Relaxed structures: In2Ge2O7

In In2Ge2O7, one In atom in 6 was replaced by Cr or As. All runs used one cell of 33 atoms, in which the atoms and the lattice relaxed.

In2Ge2O7 (C2/m), relaxed in B3LYP:
{"group": "C2/m", "cell": {"a": 6.77, "b": 8.91, "c": 4.987, "beta": 103.05}, "sites": [["Ge", "4i", 0.2306, 0, 0.4053], ["In", "4g", 0, 0.3085, 0], ["O", "2c", 0, 0, 0.5], ["O", "4i", 0.0934, 0.5, 0.2747], ["O", "8j", 0.2375, 0.1636, 0.2088]]}

Cr substituting for In in In2Ge2O7 (C2/m), 1 in 6, spin-polarized, relaxed in HSE06:
{"group": "C2", "cell": {"a": 12.977, "b": 8.751, "c": 7.335, "beta": 91.45}, "sites": [["Cr", "2b", 0, 0.3466, 0.5], ["Ge", "4c", 0.0644, 0.6593, 0.7859], ["Ge", "4c", 0.1084, 0.1709, 0.8728], ["Ge", "4c", 0.2185, 0.1691, 0.4567], ["In", "2b", 0, 0.9694, 0.5], ["In", "4c", 0.1628, 0.8537, 0.162], ["In", "4c", 0.1658, 0.4681, 0.1733], ["O", "2a", 0, 0.1955, 0], ["O", "4c", 0.0035, 0.4943, 0.7072], ["O", "4c", 0.008, 0.824, 0.2706], ["O", "4c", 0.0563, 0.1702, 0.6494], ["O", "4c", 0.1035, 0.6539, 0.0179], ["O", "4c", 0.1439, 0.3333, 0.4067], ["O", "4c", 0.1567, 0.9987, 0.3947], ["O", "4c", 0.1715, 0.0017, 0.9339], ["O", "4c", 0.1808, 0.3322, 0.9364], ["O", "4c", 0.183, 0.7021, 0.6929], ["O", "4c", 0.226, 0.6627, 0.3242]]}

Cr substituting for In in In2Ge2O7 (C2/m), 1 in 6, spin-polarized, relaxed in PBEsol:
{"group": "C2", "cell": {"a": 12.915, "b": 8.767, "c": 7.361, "beta": 90.92}, "sites": [["Cr", "2b", 0, 0.3481, 0.5], ["Ge", "4c", 0.0631, 0.66, 0.7888], ["Ge", "4c", 0.11, 0.1682, 0.8691], ["Ge", "4c", 0.218, 0.1706, 0.458], ["In", "2b", 0, 0.9694, 0.5], ["In", "4c", 0.1638, 0.8573, 0.1602], ["In", "4c", 0.1647, 0.4689, 0.1755], ["O", "2a", 0, 0.1604, 0], ["O", "4c", 0.003, 0.4928, 0.7077], ["O", "4c", 0.0079, 0.8271, 0.269], ["O", "4c", 0.0563, 0.1724, 0.6459], ["O", "4c", 0.1017, 0.6558, 0.022], ["O", "4c", 0.1438, 0.3372, 0.4104], ["O", "4c", 0.1578, 0.9972, 0.3971], ["O", "4c", 0.176, 0.9986, 0.9275], ["O", "4c", 0.1765, 0.3348, 0.9356], ["O", "4c", 0.1848, 0.7038, 0.6989], ["O", "4c", 0.2266, 0.6664, 0.3222]]}

Cr substituting for In in In2Ge2O7 (C2/m), 1 in 6, spin-polarized, relaxed in r2SCAN:
{"group": "C2", "cell": {"a": 12.966, "b": 8.726, "c": 7.36, "beta": 91.69}, "sites": [["Cr", "2b", 0, 0.3466, 0.5], ["Ge", "4c", 0.0654, 0.6585, 0.787], ["Ge", "4c", 0.1075, 0.1722, 0.8727], ["Ge", "4c", 0.2193, 0.1684, 0.4567], ["In", "2b", 0, 0.968, 0.5], ["In", "4c", 0.1621, 0.8536, 0.1626], ["In", "4c", 0.1663, 0.4657, 0.1733], ["O", "2a", 0, 0.2067, 0], ["O", "4c", 0.004, 0.4932, 0.7073], ["O", "4c", 0.0069, 0.8245, 0.2688], ["O", "4c", 0.0552, 0.1695, 0.65], ["O", "4c", 0.1036, 0.6527, 0.0188], ["O", "4c", 0.1443, 0.3337, 0.4092], ["O", "4c", 0.1572, 0.9968, 0.3969], ["O", "4c", 0.1701, 0.002, 0.9341], ["O", "4c", 0.1816, 0.3337, 0.9332], ["O", "4c", 0.185, 0.7034, 0.6976], ["O", "4c", 0.224, 0.6616, 0.3255]]}

Cr substituting for In in In2Ge2O7 (C2/m), 1 in 6, spin-polarized, relaxed in r2SCAN+rVV10:
{"group": "C2", "cell": {"a": 12.915, "b": 8.679, "c": 7.358, "beta": 91.7}, "sites": [["Cr", "2b", 0, 0.3468, 0.5], ["Ge", "4c", 0.0657, 0.658, 0.7887], ["Ge", "4c", 0.1072, 0.1729, 0.872], ["Ge", "4c", 0.2197, 0.168, 0.457], ["In", "2b", 0, 0.967, 0.5], ["In", "4c", 0.1617, 0.8542, 0.1629], ["In", "4c", 0.1665, 0.4641, 0.1736], ["O", "2a", 0, 0.2111, 0], ["O", "4c", 0.0043, 0.4926, 0.7075], ["O", "4c", 0.006, 0.8255, 0.2674], ["O", "4c", 0.0546, 0.1692, 0.6499], ["O", "4c", 0.1032, 0.6521, 0.0206], ["O", "4c", 0.1446, 0.3343, 0.4109], ["O", "4c", 0.1576, 0.9951, 0.3989], ["O", "4c", 0.1696, 0.0019, 0.9337], ["O", "4c", 0.1817, 0.3352, 0.9311], ["O", "4c", 0.1866, 0.7032, 0.702], ["O", "4c", 0.2229, 0.6612, 0.3261]]}

Cr substituting for In in In2Ge2O7 (C2/m), 1 in 6, spin-polarized, relaxed in B3LYP:
{"group": "C2", "cell": {"a": 13.146, "b": 8.812, "c": 7.386, "beta": 91.99}, "sites": [["Cr", "2b", 0, 0.3465, 0.5], ["Ge", "4c", 0.0659, 0.659, 0.7833], ["Ge", "4c", 0.107, 0.1716, 0.875], ["Ge", "4c", 0.2192, 0.169, 0.4549], ["In", "2b", 0, 0.9697, 0.5], ["In", "4c", 0.1624, 0.8525, 0.1624], ["In", "4c", 0.1665, 0.4678, 0.1726], ["O", "2a", 0, 0.2023, 0], ["O", "4c", 0.0049, 0.4945, 0.7056], ["O", "4c", 0.0078, 0.8225, 0.2716], ["O", "4c", 0.0557, 0.1701, 0.6511], ["O", "4c", 0.1045, 0.6531, 0.0156], ["O", "4c", 0.1436, 0.3319, 0.4054], ["O", "4c", 0.1567, 0.9994, 0.3936], ["O", "4c", 0.1699, 0.0028, 0.936], ["O", "4c", 0.1817, 0.3309, 0.9369], ["O", "4c", 0.1832, 0.7039, 0.6921], ["O", "4c", 0.225, 0.6617, 0.326]]}

As substituting for In in In2Ge2O7 (C2/m), 1 in 6, relaxed in HSE06:
{"group": "C2", "cell": {"a": 12.942, "b": 8.87, "c": 7.437, "beta": 92.2}, "sites": [["As", "2b", 0, 0.3317, 0.5], ["Ge", "4c", 0.0564, 0.6641, 0.79], ["Ge", "4c", 0.1091, 0.1736, 0.8733], ["Ge", "4c", 0.2282, 0.1646, 0.4565], ["In", "2b", 0, 0.9617, 0.5], ["In", "4c", 0.1659, 0.4794, 0.164], ["In", "4c", 0.1675, 0.8629, 0.1638], ["O", "2a", 0, 0.1663, 0], ["O", "4c", 0.0121, 0.4987, 0.2408], ["O", "4c", 0.0122, 0.8307, 0.2669], ["O", "4c", 0.0495, 0.1707, 0.6488], ["O", "4c", 0.1179, 0.6761, 0.0021], ["O", "4c", 0.1503, 0.6664, 0.6296], ["O", "4c", 0.1537, 0.3196, 0.3844], ["O", "4c", 0.1606, 0.9987, 0.3998], ["O", "4c", 0.1741, 0.0066, 0.9341], ["O", "4c", 0.1748, 0.3392, 0.9327], ["O", "4c", 0.2383, 0.669, 0.3126]]}

As substituting for In in In2Ge2O7 (C2/m), 1 in 6, relaxed in PBEsol:
{"group": "C2", "cell": {"a": 12.913, "b": 8.861, "c": 7.462, "beta": 91.67}, "sites": [["As", "2b", 0, 0.3376, 0.5], ["Ge", "4c", 0.0563, 0.6645, 0.7894], ["Ge", "4c", 0.1099, 0.1715, 0.87], ["Ge", "4c", 0.2277, 0.1657, 0.4591], ["In", "2b", 0, 0.9617, 0.5], ["In", "4c", 0.166, 0.4775, 0.1644], ["In", "4c", 0.1678, 0.8632, 0.1628], ["O", "2a", 0, 0.1614, 0], ["O", "4c", 0.0109, 0.4959, 0.2472], ["O", "4c", 0.0129, 0.833, 0.2636], ["O", "4c", 0.0498, 0.1691, 0.6472], ["O", "4c", 0.1175, 0.673, 0.0023], ["O", "4c", 0.1472, 0.6741, 0.62], ["O", "4c", 0.1537, 0.3236, 0.3882], ["O", "4c", 0.1621, 0.9974, 0.4002], ["O", "4c", 0.1735, 0.3404, 0.9316], ["O", "4c", 0.1742, 0.0016, 0.931], ["O", "4c", 0.2405, 0.669, 0.3083]]}

As substituting for In in In2Ge2O7 (C2/m), 1 in 6, relaxed in r2SCAN:
{"group": "C2", "cell": {"a": 12.935, "b": 8.828, "c": 7.465, "beta": 92.36}, "sites": [["As", "2b", 0, 0.3336, 0.5], ["Ge", "4c", 0.057, 0.6631, 0.7899], ["Ge", "4c", 0.1085, 0.1745, 0.8721], ["Ge", "4c", 0.2295, 0.1645, 0.4577], ["In", "2b", 0, 0.9604, 0.5], ["In", "4c", 0.1666, 0.4788, 0.1636], ["In", "4c", 0.1673, 0.8642, 0.1635], ["O", "2a", 0, 0.1673, 0], ["O", "4c", 0.0118, 0.4964, 0.2376], ["O", "4c", 0.012, 0.8312, 0.2646], ["O", "4c", 0.0487, 0.1708, 0.6485], ["O", "4c", 0.1202, 0.6758, 0], ["O", "4c", 0.1474, 0.6651, 0.6236], ["O", "4c", 0.1552, 0.3207, 0.3847], ["O", "4c", 0.1613, 0.9978, 0.4015], ["O", "4c", 0.173, 0.0056, 0.9318], ["O", "4c", 0.1744, 0.3413, 0.9302], ["O", "4c", 0.2383, 0.6696, 0.3117]]}

As substituting for In in In2Ge2O7 (C2/m), 1 in 6, relaxed in r2SCAN+rVV10:
{"group": "C2", "cell": {"a": 12.885, "b": 8.764, "c": 7.467, "beta": 92.33}, "sites": [["As", "2b", 0, 0.3359, 0.5], ["Ge", "4c", 0.0574, 0.6623, 0.7902], ["Ge", "4c", 0.1083, 0.1753, 0.8705], ["Ge", "4c", 0.2301, 0.1645, 0.4591], ["In", "2b", 0, 0.9595, 0.5], ["In", "4c", 0.1669, 0.8656, 0.1631], ["In", "4c", 0.1672, 0.478, 0.1633], ["O", "2a", 0, 0.1676, 0], ["O", "4c", 0.0116, 0.4942, 0.2353], ["O", "4c", 0.0118, 0.8318, 0.2632], ["O", "4c", 0.0482, 0.1714, 0.6479], ["O", "4c", 0.1218, 0.6757, 0.9989], ["O", "4c", 0.1456, 0.6635, 0.6195], ["O", "4c", 0.1558, 0.3215, 0.3854], ["O", "4c", 0.1617, 0.9968, 0.4029], ["O", "4c", 0.1722, 0.0046, 0.93], ["O", "4c", 0.1741, 0.3433, 0.9284], ["O", "4c", 0.2386, 0.6701, 0.3105]]}

As substituting for In in In2Ge2O7 (C2/m), 1 in 6, relaxed in B3LYP:
{"group": "C2", "cell": {"a": 13.114, "b": 8.948, "c": 7.487, "beta": 92.66}, "sites": [["As", "2b", 0, 0.3309, 0.5], ["Ge", "4c", 0.0567, 0.6645, 0.7891], ["Ge", "4c", 0.1082, 0.1731, 0.876], ["Ge", "4c", 0.2291, 0.1646, 0.4545], ["In", "2b", 0, 0.9623, 0.5], ["In", "4c", 0.1654, 0.4797, 0.1646], ["In", "4c", 0.1677, 0.8622, 0.1642], ["O", "2a", 0, 0.166, 0], ["O", "4c", 0.0119, 0.8303, 0.2681], ["O", "4c", 0.0123, 0.5005, 0.2432], ["O", "4c", 0.05, 0.1703, 0.6503], ["O", "4c", 0.1171, 0.6761, 0.0024], ["O", "4c", 0.1515, 0.6654, 0.6338], ["O", "4c", 0.1546, 0.3196, 0.3843], ["O", "4c", 0.1605, 0.0001, 0.398], ["O", "4c", 0.1744, 0.0077, 0.9352], ["O", "4c", 0.1746, 0.3376, 0.934], ["O", "4c", 0.2359, 0.6688, 0.3154]]}
